MnFe2Pd2Ni7 (P4mm)

The starting structure is that of Ni3Fe (Pm-3m), with 1/3 of the Fe replaced by Mn and 2/9 of the Ni replaced by Pd in one ordered arrangement.

Structure relaxed by PBEsol in the program VASP. Relaxed separately: the machine-learned potential PET-OMat-S.

Computing times, on virtual CPUs of a shared server
Method | k-points | One run
PBEsol (VASP) | 9×9×3 | 2.8 min on 8 CPUs
PET-OMat-S | n/a | under 1 s on 1 CPU
One run is the wall time to compute the 12-atom cell from scratch, at fixed geometry with those k-points, plus any analysis of its bands, orbitals and charges, which differs between methods.

The density of states is a broadened average over interpolated bands, and can be 20% or more from the value at the Fermi level itself. The formation energy's elemental references include antiferromagnetic fcc Mn. The spins were started parallel, and another order may lie lower. The k-mesh alone can make changes of about 3% in the density of states, so its trend here is hardly resolved.

Property | PBEsol | PET-OMat-S
Formation energy (eV/atom) | −0.074 | −0.092
Spin moment per atom (μB) | 1.18 | n/a
Volume per atom (Å³) | 11.49 | 11.98
Bulk modulus (GPa) | n/a | 164
Density of states within 0.4 eV of E_F (states/eV per atom) | 0.81 | n/a

It has no band gap in PBEsol, and the states at the Fermi level are mainly Ni d.

At 0 K, PET-OMat-S finds no imaginary vibration in a supercell of 48 atoms.

The crystal is tetragonal (P4mm). Its primitive cell in extended XYZ format, in Å:
12
Lattice="-3.5975 0 0 0 -3.5975 0 0 0 10.6513" pbc="T T T"
Mn 0 0 3.507
Fe 0 0 10.65
Fe 0 0 7.13
Ni 0 -1.799 1.645
Ni -1.799 -1.799 10.639
Ni -1.799 0 1.645
Ni 0 -1.799 5.364
Ni -1.799 0 5.364
Ni 0 -1.799 8.973
Ni -1.799 0 8.973
Pd -1.799 -1.799 3.507
Pd -1.799 -1.799 7.163